Relaxed structures: Sc4ZrZn

In Sc4ZrZn, one Zn atom in 4 was replaced by Ag or Au. All runs used one cell of 24 atoms, in which the atoms and the lattice relaxed.

Sc4ZrZn (P4/mmm), relaxed in PBEsol (our DFT code):
{"group": "P4/mmm", "cell": {"a": 3.208, "c": 12.596}, "sites": [["Sc", "2g", 0, 0, 0.3641], ["Sc", "2h", 0.5, 0.5, 0.1722], ["Zn", "1d", 0.5, 0.5, 0.5], ["Zr", "1a", 0, 0, 0]]}

Sc4ZrZn (P4/mmm), relaxed in BEEF-vdW (VASP):
{"group": "P4/mmm", "cell": {"a": 3.253, "c": 12.754}, "sites": [["Sc", "2g", 0, 0, 0.3622], ["Sc", "2h", 0.5, 0.5, 0.1724], ["Zn", "1d", 0.5, 0.5, 0.5], ["Zr", "1a", 0, 0, 0]]}

Sc4ZrZn (P4/mmm), relaxed in r2SCAN+SOC (our DFT code):
{"group": "P4/mmm", "cell": {"a": 3.259, "c": 12.783}, "sites": [["Sc", "2g", 0, 0, 0.3671], ["Sc", "2h", 0.5, 0.5, 0.1727], ["Zn", "1d", 0.5, 0.5, 0.5], ["Zr", "1a", 0, 0, 0]]}

Sc4ZrZn (P4/mmm), relaxed in HSE06 (our DFT code):
{"group": "P4/mmm", "cell": {"a": 3.282, "c": 12.789}, "sites": [["Sc", "2g", 0, 0, 0.3684], ["Sc", "2h", 0.5, 0.5, 0.1712], ["Zn", "1d", 0.5, 0.5, 0.5], ["Zr", "1a", 0, 0, 0]]}

Ag substituting for Zn in Sc4ZrZn (P4/mmm), 1 in 4, relaxed in r2SCAN (our DFT code):
{"group": "I4/mmm", "cell": {"a": 6.516, "c": 25.745}, "sites": [["Ag", "2b", 0, 0, 0.5], ["Sc", "4e", 0, 0, 0.1641], ["Sc", "4e", 0, 0, 0.3355], ["Sc", "8g", 0, 0.5, 0.1637], ["Sc", "16m", 0.2478, 0.2478, 0.0675], ["Zn", "2a", 0, 0, 0], ["Zn", "4c", 0, 0.5, 0], ["Zr", "8f", 0.25, 0.25, 0.25]]}

Ag substituting for Zn in Sc4ZrZn (P4/mmm), 1 in 4, relaxed in PBEsol (our DFT code):
{"group": "I4/mmm", "cell": {"a": 6.408, "c": 25.369}, "sites": [["Ag", "2b", 0, 0, 0.5], ["Sc", "4e", 0, 0, 0.1643], ["Sc", "4e", 0, 0, 0.3353], ["Sc", "8g", 0, 0.5, 0.1639], ["Sc", "16m", 0.2473, 0.2473, 0.0693], ["Zn", "2a", 0, 0, 0], ["Zn", "4c", 0, 0.5, 0], ["Zr", "8f", 0.25, 0.25, 0.25]]}

Ag substituting for Zn in Sc4ZrZn (P4/mmm), 1 in 4, relaxed in BEEF-vdW (VASP):
{"group": "I4/mmm", "cell": {"a": 6.491, "c": 25.763}, "sites": [["Ag", "2b", 0, 0, 0.5], ["Sc", "4e", 0, 0, 0.1643], ["Sc", "4e", 0, 0, 0.3354], ["Sc", "8g", 0, 0.5, 0.1638], ["Sc", "16m", 0.2469, 0.2469, 0.0706], ["Zn", "2a", 0, 0, 0], ["Zn", "4c", 0, 0.5, 0], ["Zr", "8f", 0.25, 0.25, 0.25]]}

Ag substituting for Zn in Sc4ZrZn (P4/mmm), 1 in 4, relaxed in r2SCAN+SOC (our DFT code):
{"group": "I4/mmm", "cell": {"a": 6.514, "c": 25.754}, "sites": [["Ag", "2b", 0, 0, 0.5], ["Sc", "4e", 0, 0, 0.1641], ["Sc", "4e", 0, 0, 0.3355], ["Sc", "8g", 0, 0.5, 0.1637], ["Sc", "16m", 0.2478, 0.2478, 0.0675], ["Zn", "2a", 0, 0, 0], ["Zn", "4c", 0, 0.5, 0], ["Zr", "8f", 0.25, 0.25, 0.25]]}

Ag substituting for Zn in Sc4ZrZn (P4/mmm), 1 in 4, relaxed in HSE06 (our DFT code):
{"group": "I4/mmm", "cell": {"a": 6.552, "c": 25.843}, "sites": [["Ag", "2b", 0, 0, 0.5], ["Sc", "4e", 0, 0, 0.165], ["Sc", "4e", 0, 0, 0.3348], ["Sc", "8g", 0, 0.5, 0.1647], ["Sc", "16m", 0.2488, 0.2488, 0.0669], ["Zn", "2a", 0, 0, 0], ["Zn", "4c", 0, 0.5, 0], ["Zr", "8f", 0.25, 0.25, 0.25]]}

Au substituting for Zn in Sc4ZrZn (P4/mmm), 1 in 4, relaxed in r2SCAN (our DFT code):
{"group": "I4/mmm", "cell": {"a": 6.508, "c": 25.766}, "sites": [["Au", "2b", 0, 0, 0.5], ["Sc", "4e", 0, 0, 0.1639], ["Sc", "4e", 0, 0, 0.3352], ["Sc", "8g", 0, 0.5, 0.1636], ["Sc", "16m", 0.249, 0.249, 0.0668], ["Zn", "2a", 0, 0, 0], ["Zn", "4c", 0, 0.5, 0], ["Zr", "8f", 0.25, 0.25, 0.25]]}

Au substituting for Zn in Sc4ZrZn (P4/mmm), 1 in 4, relaxed in PBEsol (our DFT code):
{"group": "I4/mmm", "cell": {"a": 6.41, "c": 25.328}, "sites": [["Au", "2b", 0, 0, 0.5], ["Sc", "4e", 0, 0, 0.1642], ["Sc", "4e", 0, 0, 0.3351], ["Sc", "8g", 0, 0.5, 0.1639], ["Sc", "16m", 0.2484, 0.2484, 0.0686], ["Zn", "2a", 0, 0, 0], ["Zn", "4c", 0, 0.5, 0], ["Zr", "8f", 0.25, 0.25, 0.25]]}

Au substituting for Zn in Sc4ZrZn (P4/mmm), 1 in 4, relaxed in BEEF-vdW (VASP):
{"group": "I4/mmm", "cell": {"a": 6.492, "c": 25.713}, "sites": [["Au", "2b", 0, 0, 0.5], ["Sc", "4e", 0, 0, 0.164], ["Sc", "4e", 0, 0, 0.3353], ["Sc", "8g", 0, 0.5, 0.1637], ["Sc", "16m", 0.2481, 0.2481, 0.0699], ["Zn", "2a", 0, 0, 0], ["Zn", "4c", 0, 0.5, 0], ["Zr", "8f", 0.25, 0.25, 0.25]]}

Au substituting for Zn in Sc4ZrZn (P4/mmm), 1 in 4, relaxed in r2SCAN+SOC (our DFT code):
{"group": "I4/mmm", "cell": {"a": 6.503, "c": 25.789}, "sites": [["Au", "2b", 0, 0, 0.5], ["Sc", "4e", 0, 0, 0.1639], ["Sc", "4e", 0, 0, 0.3352], ["Sc", "8g", 0, 0.5, 0.1635], ["Sc", "16m", 0.2492, 0.2492, 0.0668], ["Zn", "2a", 0, 0, 0], ["Zn", "4c", 0, 0.5, 0], ["Zr", "8f", 0.25, 0.25, 0.25]]}

Au substituting for Zn in Sc4ZrZn (P4/mmm), 1 in 4, relaxed in HSE06 (our DFT code):
{"group": "I4/mmm", "cell": {"a": 6.532, "c": 25.939}, "sites": [["Au", "2b", 0, 0, 0.5], ["Sc", "4e", 0, 0, 0.165], ["Sc", "4e", 0, 0, 0.3344], ["Sc", "8g", 0, 0.5, 0.1645], ["Sc", "16m", 0.2499, 0.2499, 0.0664], ["Zn", "2a", 0, 0, 0], ["Zn", "4c", 0, 0.5, 0], ["Zr", "8f", 0.25, 0.25, 0.25]]}
